Relaxed structures: KNaMg2As2

In KNaMg2As2, every Na atom was replaced by Li, Rb or Cs. Each began in the structure of KNaMg2As2, and the atoms and the lattice relaxed within its symmetry.

KNaMg2As2 (P4mm), relaxed in r2SCAN (VASP):
{"group": "P4mm", "cell": {"a": 4.474, "c": 7.485}, "sites": [["As", "1a", 0, 0, 0.4332], ["As", "1b", 0.5, 0.5, 0.8342], ["K", "1a", 0, 0, 0.0003], ["Mg", "2c", 0, 0.5, 0.6336], ["Na", "1b", 0.5, 0.5, 0.2822]]}

KNaMg2As2 (P4mm), relaxed in LDA (Quantum ESPRESSO):
{"group": "P4mm", "cell": {"a": 4.399, "c": 7.316}, "sites": [["As", "1a", 0, 0, 0.4292], ["As", "1b", 0.5, 0.5, 0.8415], ["K", "1a", 0, 0, 0.999], ["Mg", "2c", 0, 0.5, 0.6345], ["Na", "1b", 0.5, 0.5, 0.2784]]}

KNaMg2As2 (P4mm), relaxed in PBEsol+D3 (SIESTA):
{"group": "P4mm", "cell": {"a": 4.435, "c": 7.413}, "sites": [["As", "1a", 0, 0, 0.4275], ["As", "1b", 0.5, 0.5, 0.8427], ["K", "1a", 0, 0, 0.0015], ["Mg", "2c", 0, 0.5, 0.6342], ["Na", "1b", 0.5, 0.5, 0.2769]]}

KLiMg2As2 (P4mm), unstable to distortion according to a learned potential, relaxed in PBEsol (VASP):
{"group": "P4mm", "cell": {"a": 4.349, "c": 7.82}, "sites": [["As", "1a", 0, 0, 0.4143], ["As", "1b", 0.5, 0.5, 0.8164], ["K", "1a", 0, 0, 0.9998], ["Li", "1b", 0.5, 0.5, 0.3401], ["Mg", "2c", 0, 0.5, 0.6232]]}

KLiMg2As2 (P4mm), unstable to distortion according to a learned potential, relaxed in LDA (Quantum ESPRESSO):
{"group": "P4mm", "cell": {"a": 4.309, "c": 7.478}, "sites": [["As", "1a", 0, 0, 0.4155], ["As", "1b", 0.5, 0.5, 0.8297], ["K", "1a", 0, 0, 0.9992], ["Li", "1b", 0.5, 0.5, 0.3185], ["Mg", "2c", 0, 0.5, 0.6271]]}

KLiMg2As2 (P4mm), unstable to distortion according to a learned potential, relaxed in PBEsol+D3 (SIESTA):
{"group": "P4mm", "cell": {"a": 4.348, "c": 7.549}, "sites": [["As", "1a", 0, 0, 0.4141], ["As", "1b", 0.5, 0.5, 0.833], ["K", "1a", 0, 0, 0.0019], ["Li", "1b", 0.5, 0.5, 0.3136], ["Mg", "2c", 0, 0.5, 0.6272]]}

KRbMg2As2 (P4mm), relaxed in PBEsol (VASP):
{"group": "P4mm", "cell": {"a": 4.553, "c": 7.924}, "sites": [["As", "1a", 0, 0, 0.4514], ["As", "1b", 0.5, 0.5, 0.8265], ["K", "1a", 0, 0, 0.9861], ["Mg", "2c", 0, 0.5, 0.6381], ["Rb", "1b", 0.5, 0.5, 0.2767]]}

KRbMg2As2 (P4mm), relaxed in LDA (Quantum ESPRESSO):
{"group": "P4mm", "cell": {"a": 4.488, "c": 7.746}, "sites": [["As", "1a", 0, 0, 0.4482], ["As", "1b", 0.5, 0.5, 0.8289], ["K", "1a", 0, 0, 0.989], ["Mg", "2c", 0, 0.5, 0.638], ["Rb", "1b", 0.5, 0.5, 0.2749]]}

KRbMg2As2 (P4mm), relaxed in PBEsol+D3 (SIESTA):
{"group": "P4mm", "cell": {"a": 4.531, "c": 7.842}, "sites": [["As", "1a", 0, 0, 0.4469], ["As", "1b", 0.5, 0.5, 0.83], ["K", "1a", 0, 0, 0.9918], ["Mg", "2c", 0, 0.5, 0.638], ["Rb", "1b", 0.5, 0.5, 0.2723]]}

KCsMg2As2 (P4mm), relaxed in LDA (Quantum ESPRESSO):
{"group": "P4mm", "cell": {"a": 4.5, "c": 8.069}, "sites": [["As", "1a", 0, 0, 0.4608], ["As", "1b", 0.5, 0.5, 0.825], ["Cs", "1b", 0.5, 0.5, 0.2715], ["K", "1a", 0, 0, 0.9773], ["Mg", "2c", 0, 0.5, 0.6411]]}

KCsMg2As2 (P4mm), relaxed in PBEsol+D3 (SIESTA):
{"group": "P4mm", "cell": {"a": 4.542, "c": 8.156}, "sites": [["As", "1a", 0, 0, 0.4584], ["As", "1b", 0.5, 0.5, 0.826], ["Cs", "1b", 0.5, 0.5, 0.2705], ["K", "1a", 0, 0, 0.9808], ["Mg", "2c", 0, 0.5, 0.6407]]}
